Relaxed structures: ScInS2

Biaxial strain was applied to ScInS2 in the (0001) plane. Positive strain is tensile. Indices refer to the conventional cell of the ordered crystal (R-3m). The atoms and the rest of the lattice relaxed, so that the only stress is the imposed one.

ScInS2 (R-3m), -0.5% biaxial strain in the (0001) plane, relaxed in HSE06 (VASP):
{"group": "R-3m", "cell": {"a": 3.736, "c": 22.438}, "sites": [["In", "3b", 0, 0, 0.5], ["S", "6c", 0, 0, 0.2694], ["Sc", "3a", 0, 0, 0]]}

ScInS2 (R-3m), -0.5% biaxial strain in the (0001) plane, relaxed in PBEsol (Quantum ESPRESSO):
{"group": "R-3m", "cell": {"a": 3.671, "c": 22.006}, "sites": [["In", "3b", 0, 0, 0.5], ["S", "6c", 0, 0, 0.2676], ["Sc", "3a", 0, 0, 0]]}

ScInS2 (R-3m), -0.5% biaxial strain in the (0001) plane, relaxed in r2SCAN (VASP):
{"group": "R-3m", "cell": {"a": 3.739, "c": 22.357}, "sites": [["In", "3b", 0, 0, 0.5], ["S", "6c", 0, 0, 0.2688], ["Sc", "3a", 0, 0, 0]]}

ScInS2 (R-3m), -1% biaxial strain in the (0001) plane, relaxed in HSE06 (VASP):
{"group": "R-3m", "cell": {"a": 3.717, "c": 22.497}, "sites": [["In", "3b", 0, 0, 0.5], ["S", "6c", 0, 0, 0.2693], ["Sc", "3a", 0, 0, 0]]}

ScInS2 (R-3m), -1% biaxial strain in the (0001) plane, relaxed in PBEsol (Quantum ESPRESSO):
{"group": "R-3m", "cell": {"a": 3.652, "c": 22.068}, "sites": [["In", "3b", 0, 0, 0.5], ["S", "6c", 0, 0, 0.2675], ["Sc", "3a", 0, 0, 0]]}

ScInS2 (R-3m), -1% biaxial strain in the (0001) plane, relaxed in r2SCAN (VASP):
{"group": "R-3m", "cell": {"a": 3.72, "c": 22.418}, "sites": [["In", "3b", 0, 0, 0.5], ["S", "6c", 0, 0, 0.2687], ["Sc", "3a", 0, 0, 0]]}

ScInS2 (R-3m), -1.5% biaxial strain in the (0001) plane, relaxed in HSE06 (VASP):
{"group": "R-3m", "cell": {"a": 3.699, "c": 22.555}, "sites": [["In", "3b", 0, 0, 0.5], ["S", "6c", 0, 0, 0.2692], ["Sc", "3a", 0, 0, 0]]}

ScInS2 (R-3m), -1.5% biaxial strain in the (0001) plane, relaxed in PBEsol (Quantum ESPRESSO):
{"group": "R-3m", "cell": {"a": 3.634, "c": 22.129}, "sites": [["In", "3b", 0, 0, 0.5], ["S", "6c", 0, 0, 0.2673], ["Sc", "3a", 0, 0, 0]]}

ScInS2 (R-3m), -1.5% biaxial strain in the (0001) plane, relaxed in r2SCAN (VASP):
{"group": "R-3m", "cell": {"a": 3.701, "c": 22.478}, "sites": [["In", "3b", 0, 0, 0.5], ["S", "6c", 0, 0, 0.2686], ["Sc", "3a", 0, 0, 0]]}

ScInS2 (R-3m), -1.5% biaxial strain in the (0001) plane, other dimensions held, relaxed in HSE06 (VASP):
{"group": "R-3m", "cell": {"a": 3.699, "c": 22.377}, "sites": [["In", "3b", 0, 0, 0.5], ["S", "6c", 0, 0, 0.2689], ["Sc", "3a", 0, 0, 0]]}

ScInS2 (R-3m), -1.5% biaxial strain in the (0001) plane, other dimensions held, relaxed in PBEsol (Quantum ESPRESSO):
{"group": "R-3m", "cell": {"a": 3.634, "c": 21.943}, "sites": [["In", "3b", 0, 0, 0.5], ["S", "6c", 0, 0, 0.267], ["Sc", "3a", 0, 0, 0]]}

ScInS2 (R-3m), -1.5% biaxial strain in the (0001) plane, other dimensions held, relaxed in r2SCAN (VASP):
{"group": "R-3m", "cell": {"a": 3.701, "c": 22.295}, "sites": [["In", "3b", 0, 0, 0.5], ["S", "6c", 0, 0, 0.2683], ["Sc", "3a", 0, 0, 0]]}
